GeWTe8 (P422)

GeWTe8 was built from TiWTe8 (P422; itself made from TaTe4 by substitution) by replacing Ti by Ge.

Method
Structure relaxed by PBEsol in the program VASP. Relaxed separately: the machine-learned potential PET-MAD-S 1.6.

Computing times, on virtual CPUs of a shared server
Method | k-points | One run
PBEsol (VASP) | 5×5×5 | 3.1 min on 1 CPU
PET-MAD-S 1.6 | n/a | under 1 s on 1 CPU
One run is the wall time to compute the 10-atom cell from scratch, at fixed geometry with those k-points, plus any analysis of its bands, orbitals and charges, which differs between methods.

A machine-learned potential finds that this structure, once disturbed, distorts and gains at least 41 meV per atom.

Properties
Property | PBEsol | PET-MAD-S 1.6
Formation energy (eV/atom) | 0.107 | 0.116
Volume per atom (Å³) | 30.85 | 32.54
Highest TO phonon at Γ (cm⁻¹) | 171 | 175

It has no band gap in PBEsol.

Stability
At 0 K, PBEsol finds it unstable, with imaginary vibration at the zone centre (down to 36i cm⁻¹). In PBEsol it is unstable against its elements.

Structure
Tetragonal, P422 (No. 89), with a = 6.418 Å, c = 7.489 Å
Ge 1a (0, 0, 0)
Te 8p (0.140, 0.322, 0.276)
W 1b (0, 0, 1/2)